Relaxed structures: CdSe

A uniaxial stress strained CdSe along [111]. Positive strain is tensile. The atoms and the rest of the lattice relaxed, so that the only stress is the imposed one.

CdSe (F-43m), relaxed in WC (Quantum ESPRESSO):
{"group": "F-43m", "cell": {"a": 6.081}, "sites": [["Cd", "4a", 0, 0, 0], ["Se", "4c", 0.25, 0.25, 0.25]]}

CdSe (F-43m), -0.8% uniaxial strain along [111], relaxed in r2SCAN (VASP):
{"group": "R3m", "cell": {"a": 4.351, "c": 10.547}, "sites": [["Cd", "3a", 0, 0, 0.0008], ["Se", "3a", 0, 0, 0.7492]]}

CdSe (F-43m), -0.8% uniaxial strain along [111], relaxed in PBEsol (VASP):
{"group": "R3m", "cell": {"a": 4.317, "c": 10.464}, "sites": [["Cd", "3a", 0, 0, 0.9992], ["Se", "3a", 0, 0, 0.2508]]}

CdSe (F-43m), -0.8% uniaxial strain along [111], relaxed in WC (Quantum ESPRESSO):
{"group": "R3m", "cell": {"a": 4.311, "c": 10.449}, "sites": [["Cd", "3a", 0, 0, 0.0008], ["Se", "3a", 0, 0, 0.7492]]}

CdSe (F-43m), -0.8% uniaxial strain along [111], relaxed in AM05 (SIESTA):
{"group": "R3m", "cell": {"a": 4.343, "c": 10.525}, "sites": [["Cd", "3a", 0, 0, 0.0008], ["Se", "3a", 0, 0, 0.7492]]}

CdSe (F-43m), -1.6% uniaxial strain along [111], relaxed in r2SCAN (VASP):
{"group": "R3m", "cell": {"a": 4.362, "c": 10.462}, "sites": [["Cd", "3a", 0, 0, 0.0015], ["Se", "3a", 0, 0, 0.7485]]}

CdSe (F-43m), -1.6% uniaxial strain along [111], relaxed in PBEsol (VASP):
{"group": "R3m", "cell": {"a": 4.328, "c": 10.38}, "sites": [["Cd", "3a", 0, 0, 0.0016], ["Se", "3a", 0, 0, 0.7484]]}

CdSe (F-43m), -1.6% uniaxial strain along [111], relaxed in WC (Quantum ESPRESSO):
{"group": "R3m", "cell": {"a": 4.322, "c": 10.364}, "sites": [["Cd", "3a", 0, 0, 0.0016], ["Se", "3a", 0, 0, 0.7484]]}

CdSe (F-43m), -1.6% uniaxial strain along [111], relaxed in AM05 (SIESTA):
{"group": "R3m", "cell": {"a": 4.353, "c": 10.44}, "sites": [["Cd", "3a", 0, 0, 0.0015], ["Se", "3a", 0, 0, 0.7485]]}

CdSe (F-43m), -2.4% uniaxial strain along [111], relaxed in r2SCAN (VASP):
{"group": "R3m", "cell": {"a": 4.373, "c": 10.377}, "sites": [["Cd", "3a", 0, 0, 0.9976], ["Se", "3a", 0, 0, 0.2524]]}

CdSe (F-43m), -2.4% uniaxial strain along [111], relaxed in PBEsol (VASP):
{"group": "R3m", "cell": {"a": 4.339, "c": 10.295}, "sites": [["Cd", "3a", 0, 0, 0.0024], ["Se", "3a", 0, 0, 0.7476]]}

CdSe (F-43m), -2.4% uniaxial strain along [111], relaxed in WC (Quantum ESPRESSO):
{"group": "R3m", "cell": {"a": 4.333, "c": 10.28}, "sites": [["Cd", "3a", 0, 0, 0.9976], ["Se", "3a", 0, 0, 0.2524]]}

CdSe (F-43m), -2.4% uniaxial strain along [111], relaxed in AM05 (SIESTA):
{"group": "R3m", "cell": {"a": 4.364, "c": 10.355}, "sites": [["Cd", "3a", 0, 0, 0.9977], ["Se", "3a", 0, 0, 0.2523]]}

CdSe (F-43m), -2.4% uniaxial strain along [111], other dimensions held, relaxed in r2SCAN (VASP):
{"group": "R3m", "cell": {"a": 4.341, "c": 10.377}, "sites": [["Cd", "3a", 0, 0, 0.0019], ["Se", "3a", 0, 0, 0.7481]]}

CdSe (F-43m), -2.4% uniaxial strain along [111], other dimensions held, relaxed in PBEsol (VASP):
{"group": "R3m", "cell": {"a": 4.306, "c": 10.295}, "sites": [["Cd", "3a", 0, 0, 0.9981], ["Se", "3a", 0, 0, 0.2519]]}

CdSe (F-43m), -2.4% uniaxial strain along [111], other dimensions held, relaxed in WC (Quantum ESPRESSO):
{"group": "R3m", "cell": {"a": 4.3, "c": 10.28}, "sites": [["Cd", "3a", 0, 0, 0.9981], ["Se", "3a", 0, 0, 0.2519]]}

CdSe (F-43m), -2.4% uniaxial strain along [111], other dimensions held, relaxed in AM05 (SIESTA):
{"group": "R3m", "cell": {"a": 4.331, "c": 10.355}, "sites": [["Cd", "3a", 0, 0, 0.0018], ["Se", "3a", 0, 0, 0.7482]]}
